Relaxed structures: ZrAg5

In ZrAg5, a fraction x of the Zr atoms was replaced by Hf. Every composition used one cell of 12 atoms with 2 of these sites, and the atoms and the lattice relaxed.

ZrAg5 (P4/mmm), relaxed in SCAN+rVV10 (VASP) (doubtful: the k-mesh, or the interpolation on it, may be too coarse):
{"group": "P4/mmm", "cell": {"a": 2.954, "c": 12.137}, "sites": [["Ag", "1d", 0.5, 0.5, 0.5], ["Ag", "2g", 0, 0, 0.3394], ["Ag", "2h", 0.5, 0.5, 0.1776], ["Zr", "1a", 0, 0, 0]]}

ZrAg5 (P4/mmm), relaxed in r2SCAN+rVV10 (our DFT code) (doubtful: the k-mesh, or the interpolation on it, may be too coarse):
{"group": "P4/mmm", "cell": {"a": 2.946, "c": 12.266}, "sites": [["Ag", "1d", 0.5, 0.5, 0.5], ["Ag", "2g", 0, 0, 0.3402], ["Ag", "2h", 0.5, 0.5, 0.1787], ["Zr", "1a", 0, 0, 0]]}

HfZrAg10 (I4/mmm), relaxed in PBEsol (our DFT code):
{"group": "I4/mmm", "cell": {"a": 4.143, "c": 24.297}, "sites": [["Ag", "4d", 0, 0.5, 0.25], ["Ag", "4e", 0, 0, 0.1697], ["Ag", "4e", 0, 0, 0.3304], ["Ag", "8g", 0, 0.5, 0.0883], ["Hf", "2a", 0, 0, 0], ["Zr", "2b", 0, 0, 0.5]]}

HfZrAg10 (I4/mmm), relaxed in SCAN+rVV10 (VASP):
{"group": "I4/mmm", "cell": {"a": 4.168, "c": 24.256}, "sites": [["Ag", "4d", 0, 0.5, 0.25], ["Ag", "4e", 0, 0, 0.1693], ["Ag", "4e", 0, 0, 0.3308], ["Ag", "8g", 0, 0.5, 0.0874], ["Hf", "2a", 0, 0, 0], ["Zr", "2b", 0, 0, 0.5]]}

HfZrAg10 (I4/mmm), relaxed in r2SCAN+rVV10 (our DFT code):
{"group": "I4/mmm", "cell": {"a": 4.185, "c": 24.276}, "sites": [["Ag", "4d", 0, 0.5, 0.25], ["Ag", "4e", 0, 0, 0.1698], ["Ag", "4e", 0, 0, 0.3303], ["Ag", "8g", 0, 0.5, 0.0886], ["Hf", "2a", 0, 0, 0], ["Zr", "2b", 0, 0, 0.5]]}

HfZrAg10 (I4/mmm), relaxed in HSE06 (our DFT code):
{"group": "I4/mmm", "cell": {"a": 4.251, "c": 24.525}, "sites": [["Ag", "4d", 0, 0.5, 0.25], ["Ag", "4e", 0, 0, 0.1694], ["Ag", "4e", 0, 0, 0.3308], ["Ag", "8g", 0, 0.5, 0.0877], ["Hf", "2a", 0, 0, 0], ["Zr", "2b", 0, 0, 0.5]]}

HfZrAg10 (I4/mmm), relaxed in LDA (SIESTA):
{"group": "I4/mmm", "cell": {"a": 4.101, "c": 23.805}, "sites": [["Ag", "4d", 0, 0.5, 0.25], ["Ag", "4e", 0, 0, 0.1699], ["Ag", "4e", 0, 0, 0.3302], ["Ag", "8g", 0, 0.5, 0.0888], ["Hf", "2a", 0, 0, 0], ["Zr", "2b", 0, 0, 0.5]]}

HfAg5 (P4/mmm), relaxed in SCAN+rVV10 (VASP) (doubtful: the k-mesh, or the interpolation on it, may be too coarse):
{"group": "P4/mmm", "cell": {"a": 2.944, "c": 12.067}, "sites": [["Ag", "1d", 0.5, 0.5, 0.5], ["Ag", "2g", 0, 0, 0.3387], ["Ag", "2h", 0.5, 0.5, 0.174], ["Hf", "1a", 0, 0, 0]]}

HfAg5 (P4/mmm), relaxed in r2SCAN+rVV10 (our DFT code) (doubtful: the k-mesh, or the interpolation on it, may be too coarse):
{"group": "P4/mmm", "cell": {"a": 2.964, "c": 12.053}, "sites": [["Ag", "1d", 0.5, 0.5, 0.5], ["Ag", "2g", 0, 0, 0.3387], ["Ag", "2h", 0.5, 0.5, 0.1753], ["Hf", "1a", 0, 0, 0]]}
